Relaxed structures: BaTiO3

Hydrostatic pressure was applied to BaTiO3. The atoms and the lattice relaxed at each pressure.

BaTiO3 (R3m), at 3 GPa, relaxed in PBE (VASP):
{"group": "R3m", "cell": {"a": 5.698, "c": 7.016}, "sites": [["Ba", "3a", 0, 0, 0.001], ["O", "9b", 0.1696, 0.3391, 0.3186], ["Ti", "3a", 0, 0, 0.5145]]}

BaTiO3 (R3m), at 6 GPa, relaxed in PBE (VASP):
{"group": "R3m", "cell": {"a": 5.656, "c": 6.95}, "sites": [["Ba", "3a", 0, 0, 0.9994], ["O", "9b", 0.1687, 0.3375, 0.3202], ["Ti", "3a", 0, 0, 0.511]]}

BaTiO3 (R3m), at 12 GPa, relaxed in PBE (VASP) (doubtful):
{"group": "R3m", "cell": {"a": 5.588, "c": 6.849}, "sites": [["Ba", "3a", 0, 0, 0.9969], ["O", "9b", 0.1675, 0.335, 0.3234], ["Ti", "3a", 0, 0, 0.5039]]}
